Relaxed structures: Mo2AsP

In Mo2AsP, every P atom was replaced by C or N. Each began in the structure of Mo2AsP, and the atoms and the lattice relaxed within its symmetry.

Mo2AsP (Pmm2), relaxed in r2SCAN (VASP):
{"group": "Pmm2", "cell": {"a": 3.248, "b": 3.293, "c": 17.176}, "sites": [["As", "1c", 0.5, 0, 0.7778], ["As", "1d", 0.5, 0.5, 0.6051], ["As", "1d", 0.5, 0.5, 0.9499], ["Mo", "1a", 0, 0, 0.01], ["Mo", "1a", 0, 0, 0.3306], ["Mo", "1a", 0, 0, 0.6644], ["Mo", "1b", 0, 0.5, 0.1693], ["Mo", "1b", 0, 0.5, 0.4901], ["Mo", "1b", 0, 0.5, 0.8362], ["P", "1c", 0.5, 0, 0.1168], ["P", "1c", 0.5, 0, 0.4387], ["P", "1d", 0.5, 0.5, 0.2776]]}

Mo2AsP (Pmm2), relaxed in PBEsol (Quantum ESPRESSO):
{"group": "Pmm2", "cell": {"a": 3.24, "b": 3.26, "c": 17.02}, "sites": [["As", "1c", 0.5, 0, 0.7777], ["As", "1d", 0.5, 0.5, 0.6046], ["As", "1d", 0.5, 0.5, 0.9502], ["Mo", "1a", 0, 0, 0.0106], ["Mo", "1a", 0, 0, 0.3305], ["Mo", "1a", 0, 0, 0.6643], ["Mo", "1b", 0, 0.5, 0.1695], ["Mo", "1b", 0, 0.5, 0.4896], ["Mo", "1b", 0, 0.5, 0.8365], ["P", "1c", 0.5, 0, 0.1173], ["P", "1c", 0.5, 0, 0.4384], ["P", "1d", 0.5, 0.5, 0.2776]]}

Mo2AsP (Pmm2), relaxed in OFR2 (VASP):
{"group": "Pmm2", "cell": {"a": 3.244, "b": 3.282, "c": 17.118}, "sites": [["As", "1c", 0.5, 0, 0.7778], ["As", "1d", 0.5, 0.5, 0.6051], ["As", "1d", 0.5, 0.5, 0.9499], ["Mo", "1a", 0, 0, 0.01], ["Mo", "1a", 0, 0, 0.3307], ["Mo", "1a", 0, 0, 0.6644], ["Mo", "1b", 0, 0.5, 0.1693], ["Mo", "1b", 0, 0.5, 0.4902], ["Mo", "1b", 0, 0.5, 0.8362], ["P", "1c", 0.5, 0, 0.1169], ["P", "1c", 0.5, 0, 0.4388], ["P", "1d", 0.5, 0.5, 0.2776]]}

Mo2CAs (Pmm2), relaxed in PBEsol (Quantum ESPRESSO) (doubtful: two programs disagree under PBEsol):
{"group": "Pmm2", "cell": {"a": 2.974, "b": 3.073, "c": 17.107}, "sites": [["As", "1c", 0.5, 0, 0.7759], ["As", "1d", 0.5, 0.5, 0.5825], ["As", "1d", 0.5, 0.5, 0.967], ["C", "1c", 0.5, 0, 0.1343], ["C", "1c", 0.5, 0, 0.4193], ["C", "1d", 0.5, 0.5, 0.2761], ["Mo", "1a", 0, 0, 0.0414], ["Mo", "1a", 0, 0, 0.3232], ["Mo", "1a", 0, 0, 0.6573], ["Mo", "1b", 0, 0.5, 0.1805], ["Mo", "1b", 0, 0.5, 0.4608], ["Mo", "1b", 0, 0.5, 0.8484]]}

Mo2CAs (Pmm2), relaxed in OFR2 (VASP):
{"group": "Pmm2", "cell": {"a": 3.0, "b": 3.098, "c": 17.037}, "sites": [["As", "1c", 0.5, 0, 0.7763], ["As", "1d", 0.5, 0.5, 0.5843], ["As", "1d", 0.5, 0.5, 0.9659], ["C", "1c", 0.5, 0, 0.1331], ["C", "1c", 0.5, 0, 0.4206], ["C", "1d", 0.5, 0.5, 0.2761], ["Mo", "1a", 0, 0, 0.0393], ["Mo", "1a", 0, 0, 0.3239], ["Mo", "1a", 0, 0, 0.6577], ["Mo", "1b", 0, 0.5, 0.1799], ["Mo", "1b", 0, 0.5, 0.4626], ["Mo", "1b", 0, 0.5, 0.8471]]}

Mo2AsN (Pmm2), relaxed in PBEsol (Quantum ESPRESSO):
{"group": "Pmm2", "cell": {"a": 2.947, "b": 3.017, "c": 17.422}, "sites": [["As", "1c", 0.5, 0, 0.7735], ["As", "1d", 0.5, 0.5, 0.5766], ["As", "1d", 0.5, 0.5, 0.9685], ["Mo", "1a", 0, 0, 0.05], ["Mo", "1a", 0, 0, 0.3241], ["Mo", "1a", 0, 0, 0.6559], ["Mo", "1b", 0, 0.5, 0.1838], ["Mo", "1b", 0, 0.5, 0.4532], ["Mo", "1b", 0, 0.5, 0.8483], ["N", "1c", 0.5, 0, 0.1402], ["N", "1c", 0.5, 0, 0.4157], ["N", "1d", 0.5, 0.5, 0.2768]]}

Mo2AsN (Pmm2), relaxed in OFR2 (VASP):
{"group": "Pmm2", "cell": {"a": 2.979, "b": 3.042, "c": 17.307}, "sites": [["As", "1c", 0.5, 0, 0.7743], ["As", "1d", 0.5, 0.5, 0.5783], ["As", "1d", 0.5, 0.5, 0.9677], ["Mo", "1a", 0, 0, 0.0479], ["Mo", "1a", 0, 0, 0.3248], ["Mo", "1a", 0, 0, 0.6565], ["Mo", "1b", 0, 0.5, 0.1829], ["Mo", "1b", 0, 0.5, 0.4545], ["Mo", "1b", 0, 0.5, 0.8472], ["N", "1c", 0.5, 0, 0.1391], ["N", "1c", 0.5, 0, 0.4169], ["N", "1d", 0.5, 0.5, 0.2767]]}
